Relaxed structures: MgZn4S3Se2

A uniaxial stress strained MgZn4S3Se2 along [1-100]. Positive strain is tensile. Indices refer to the conventional cell of the ordered crystal (R3m). The atoms and the rest of the lattice relaxed, so that the only stress is the imposed one.

MgZn4S3Se2 (R3m), -1.2% uniaxial strain along [1-100], relaxed in PBE (VASP):
{"group": "Cm", "cell": {"a": 6.789, "b": 3.988, "c": 16.418, "beta": 98.01}, "sites": [["Mg", "2a", 0.2341, 0.5, 0.203], ["S", "2a", 0.0106, 0.5, 0.5467], ["S", "2a", 0.0526, 0, 0.1513], ["S", "2a", 0.2839, 0.5, 0.355], ["Se", "2a", 0.3221, 0, 0.9515], ["Se", "2a", 0.4144, 0.5, 0.7442], ["Zn", "2a", 0.005, 0, 0.0066], ["Zn", "2a", 0.2686, 0, 0.799], ["Zn", "2a", 0.3608, 0.5, 0.5914], ["Zn", "2a", 0.4644, 0, 0.4013]]}

MgZn4S3Se2 (R3m), +1.2% uniaxial strain along [1-100], relaxed in PBE (VASP):
{"group": "Cm", "cell": {"a": 6.954, "b": 3.949, "c": 16.346, "beta": 98.07}, "sites": [["Mg", "2a", 0.2345, 0.5, 0.2025], ["S", "2a", 0.0198, 0.5, 0.5471], ["S", "2a", 0.0488, 0, 0.1518], ["S", "2a", 0.2859, 0.5, 0.3552], ["Se", "2a", 0.313, 0, 0.9519], ["Se", "2a", 0.4153, 0.5, 0.7446], ["Zn", "2a", 0.2643, 0, 0.7985], ["Zn", "2a", 0.3661, 0.5, 0.591], ["Zn", "2a", 0.4691, 0, 0.4009], ["Zn", "2a", 0.4998, 0.5, 0.0063]]}

MgZn4S3Se2 (R3m), +2.4% uniaxial strain along [1-100], relaxed in PBE (VASP):
{"group": "Cm", "cell": {"a": 7.036, "b": 3.932, "c": 16.307, "beta": 98.11}, "sites": [["Mg", "2a", 0.235, 0.5, 0.2023], ["S", "2a", 0.0237, 0.5, 0.5472], ["S", "2a", 0.0474, 0, 0.1521], ["S", "2a", 0.2866, 0.5, 0.3553], ["Se", "2a", 0.309, 0, 0.9522], ["Se", "2a", 0.4158, 0.5, 0.7448], ["Zn", "2a", 0.2625, 0, 0.7983], ["Zn", "2a", 0.3683, 0.5, 0.5909], ["Zn", "2a", 0.4709, 0, 0.4007], ["Zn", "2a", 0.4974, 0.5, 0.0062]]}

MgZn4S3Se2 (R3m), +2.4% uniaxial strain along [1-100], other dimensions held, relaxed in PBE (VASP):
{"group": "Cm", "cell": {"a": 7.036, "b": 3.967, "c": 16.39, "beta": 98.23}, "sites": [["Mg", "2a", 0.2349, 0.5, 0.2022], ["S", "2a", 0.0212, 0.5, 0.5472], ["S", "2a", 0.0484, 0, 0.152], ["S", "2a", 0.2859, 0.5, 0.3553], ["Se", "2a", 0.3114, 0, 0.9522], ["Se", "2a", 0.4157, 0.5, 0.7449], ["Zn", "2a", 0.2638, 0, 0.7984], ["Zn", "2a", 0.367, 0.5, 0.591], ["Zn", "2a", 0.4694, 0, 0.4008], ["Zn", "2a", 0.4989, 0.5, 0.0061]]}
